Relaxed structures: Mg2Cd3Te5

In Mg2Cd3Te5, one Cd atom in 9 (site 1 of 3) was replaced by Mn, In or Sb. All runs used one cell of 30 atoms, in which the atoms and the lattice relaxed.

Mg2Cd3Te5 (Cm), relaxed in r2SCAN (VASP):
{"group": "Cm", "cell": {"a": 15.299, "b": 4.618, "c": 11.284, "beta": 119.61}, "sites": [["Cd", "2a", 0.1018, 0.5, 0.4031], ["Cd", "2a", 0.2996, 0.5, 0.2005], ["Cd", "2a", 0.4987, 0.5, 0.9974], ["Mg", "2a", 0.1991, 0, 0.7985], ["Mg", "2a", 0.4007, 0, 0.5999], ["Te", "2a", 0.0009, 0, 0.2504], ["Te", "2a", 0.1, 0.5, 0.6544], ["Te", "2a", 0.1995, 0, 0.0466], ["Te", "2a", 0.3035, 0.5, 0.4547], ["Te", "2a", 0.3961, 0, 0.8446]]}

Mg2Cd3Te5 (Cm), relaxed in PBEsol (VASP):
{"group": "Cm", "cell": {"a": 15.189, "b": 4.586, "c": 11.2, "beta": 119.61}, "sites": [["Cd", "2a", 0.101, 0.5, 0.4017], ["Cd", "2a", 0.2996, 0.5, 0.2003], ["Cd", "2a", 0.4993, 0.5, 0.9986], ["Mg", "2a", 0.1996, 0, 0.799], ["Mg", "2a", 0.4004, 0, 0.5996], ["Te", "2a", 0.0004, 0, 0.2503], ["Te", "2a", 0.1002, 0.5, 0.6528], ["Te", "2a", 0.1997, 0, 0.048], ["Te", "2a", 0.302, 0.5, 0.453], ["Te", "2a", 0.3979, 0, 0.8469]]}

Mn substituting for Cd (site 1 of 3) in Mg2Cd3Te5 (Cm), 1 in 9, spin-polarized, relaxed in r2SCAN (VASP):
30
Lattice="7.6314 -6.9084 -0.0042 7.6314 6.9084 -0.0042 -5.5555 0 9.7929" pbc="T T T"
Cd 7.64 -2.316 0.027
Mn 0.01 0 0.02
Cd 7.64 2.316 0.027
Te 8.328 -4.676 1.47
Te 8.366 0 1.51
Te 8.328 4.676 1.47
Mg 11.124 0 1.948
Mg 3.451 -2.297 1.97
Mg 3.451 2.297 1.97
Te 4.172 -4.604 3.384
Te 4.182 0 3.386
Te 4.172 4.604 3.384
Mg 6.921 -4.612 3.893
Mg 6.929 0 3.909
Mg 6.921 4.612 3.893
Te 7.607 -2.31 5.325
Te -0.048 0 5.346
Te 7.607 2.31 5.325
Cd 2.75 0 5.846
Cd 2.768 -4.615 5.86
Cd 2.768 4.615 5.86
Te 3.466 -2.299 7.344
Te 3.466 2.299 7.344
Te 11.044 0 7.403
Cd 6.266 -2.291 7.826
Cd -1.404 0 7.839
Cd 6.266 2.291 7.826
Te -0.712 -2.306 9.34
Te 7.011 0 9.338
Te -0.712 2.306 9.34

Mn substituting for Cd (site 1 of 3) in Mg2Cd3Te5 (Cm), 1 in 9, spin-polarized, relaxed in PBEsol (VASP):
30
Lattice="7.5717 -6.855 -0.0048 7.5717 6.855 -0.0048 -5.5129 0 9.7115" pbc="T T T"
Cd 7.577 -2.299 0.016
Mn 0.004 0 0.01
Cd 7.577 2.299 0.016
Te 8.239 -4.661 1.417
Te 8.239 4.661 1.417
Te 8.293 0 1.476
Mg 3.408 -2.278 1.95
Mg 11.042 0 1.919
Mg 3.408 2.278 1.95
Te 4.126 -4.568 3.372
Te 4.138 0 3.373
Te 4.126 4.568 3.372
Mg 6.87 -4.578 3.854
Mg 6.879 0 3.879
Mg 6.87 4.578 3.854
Te 7.564 -2.295 5.293
Te -0.041 0 5.318
Te 7.564 2.295 5.293
Cd 2.754 -4.584 5.832
Cd 2.728 0 5.811
Cd 2.754 4.584 5.832
Te 3.449 -2.28 7.285
Te 3.449 2.28 7.285
Te 10.952 0 7.369
Cd 6.221 -2.271 7.762
Cd -1.4 0 7.778
Cd 6.221 2.271 7.762
Te 6.989 0 9.244
Te -0.704 -2.289 9.253
Te -0.704 2.289 9.253

In substituting for Cd (site 1 of 3) in Mg2Cd3Te5 (Cm), 1 in 9, relaxed in r2SCAN (VASP):
30
Lattice="7.6661 -6.977 -0.0005 7.6661 6.977 -0.0005 -5.5759 0 9.8454" pbc="T T T"
Cd 7.663 -2.27 0.005
Cd 7.663 2.27 0.005
In 0.04 0 0.09
Te 8.418 -4.519 1.576
Te 8.385 0 1.55
Te 8.418 4.519 1.576
Mg 3.521 -2.346 1.988
Mg 11.146 0 2
Mg 3.521 2.346 1.988
Te 4.233 -4.659 3.393
Te 4.19 0 3.382
Te 4.233 4.659 3.393
Mg 6.935 0 3.947
Mg 6.97 -4.629 3.975
Mg 6.97 4.629 3.975
Te 7.626 -2.306 5.387
Te -0.019 0 5.354
Te 7.626 2.306 5.387
Cd 2.772 -4.636 5.846
Cd 2.772 4.636 5.846
Cd 2.784 0 5.867
Te 11.152 0 7.311
Te 3.457 -2.327 7.361
Te 3.457 2.327 7.361
Cd 6.258 -2.34 7.877
Cd -1.379 0 7.851
Cd 6.258 2.34 7.877
Te -0.718 -2.316 9.372
Te 6.89 0 9.375
Te -0.718 2.316 9.372

In substituting for Cd (site 1 of 3) in Mg2Cd3Te5 (Cm), 1 in 9, relaxed in PBEsol (VASP):
30
Lattice="7.6066 -6.9369 -0.0001 7.6066 6.9369 -0.0001 -5.5321 0 9.7681" pbc="T T T"
In 0.041 0 0.082
Te 8.331 -4.494 1.535
Te 8.309 0 1.516
Te 8.331 4.494 1.535
Mg 3.486 -2.332 1.969
Mg 11.057 0 1.985
Mg 3.486 2.332 1.969
Te 4.187 -4.631 3.383
Te 4.142 0 3.367
Te 4.187 4.631 3.383
Mg 6.917 -4.605 3.95
Mg 6.881 0 3.916
Mg 6.917 4.605 3.95
Te -0.009 0 5.334
Te 7.581 -2.292 5.356
Te 7.581 2.292 5.356
Cd 2.755 -4.604 5.819
Cd 2.768 0 5.837
Cd 2.755 4.604 5.819
Te 3.446 -2.31 7.304
Te 11.068 0 7.256
Te 3.446 2.31 7.304
Cd 6.221 -2.329 7.817
Cd -1.373 0 7.797
Cd 6.221 2.329 7.817
Te -0.708 -2.301 9.286
Te 6.851 0 9.289
Te -0.708 2.301 9.286
Cd 2.068 -2.251 9.757
Cd 2.068 2.251 9.757

Sb substituting for Cd (site 1 of 3) in Mg2Cd3Te5 (Cm), 1 in 9, spin-polarized, relaxed in r2SCAN (VASP):
30
Lattice="7.6599 -6.9659 -0.0143 7.6599 6.9659 -0.0143 -5.5892 0 9.8913" pbc="T T T"
Sb 0.749 0 0.173
Te 8.35 0 1.516
Te 8.377 -4.391 1.668
Te 8.377 4.391 1.668
Mg 11.136 0 1.899
Mg 3.492 -2.332 1.979
Mg 3.492 2.332 1.979
Te 4.176 -4.656 3.379
Te 4.169 0 3.39
Te 4.176 4.656 3.379
Mg 6.922 0 3.934
Mg 6.88 -4.626 4.027
Mg 6.88 4.626 4.027
Te 7.545 -2.301 5.421
Te 0.001 0 5.356
Te 7.545 2.301 5.421
Cd 2.694 -4.566 5.806
Cd 2.694 4.566 5.806
Cd 2.797 0 5.893
Te 11.162 0 7.12
Te 3.432 -2.326 7.397
Te 3.432 2.326 7.397
Cd -1.398 0 7.826
Cd 6.238 -2.228 7.968
Cd 6.238 2.228 7.968
Te -0.807 -2.313 9.382
Te -0.807 2.313 9.382
Te 7.056 0 9.463
Cd 1.984 -2.239 9.839
Cd 1.984 2.239 9.839

Sb substituting for Cd (site 1 of 3) in Mg2Cd3Te5 (Cm), 1 in 9, spin-polarized, relaxed in PBEsol (VASP):
30
Lattice="7.5871 -6.9185 -0.0228 7.5871 6.9185 -0.0228 -5.5472 0 9.8161" pbc="T T T"
Sb 0.778 0 0.185
Te 8.267 0 1.462
Te 8.253 -4.346 1.63
Te 8.253 4.346 1.63
Mg 3.429 -2.296 1.942
Mg 11.042 0 1.852
Mg 3.429 2.296 1.942
Te 4.102 -4.616 3.35
Te 4.102 4.616 3.35
Te 4.118 0 3.374
Mg 6.867 0 3.888
Mg 6.792 -4.594 4.001
Mg 6.792 4.594 4.001
Te 0.009 0 5.325
Te 7.476 -2.284 5.388
Te 7.476 2.284 5.388
Cd 2.669 -4.525 5.769
Cd 2.669 4.525 5.769
Cd 2.775 0 5.857
Te 11.035 0 7.051
Te 3.414 -2.304 7.339
Te 3.414 2.304 7.339
Cd -1.406 0 7.751
Cd 6.193 -2.198 7.912
Cd 6.193 2.198 7.912
Te -0.819 -2.293 9.284
Te -0.819 2.293 9.284
Te 7.079 0 9.383
Cd 1.942 -2.217 9.734
Cd 1.942 2.217 9.734
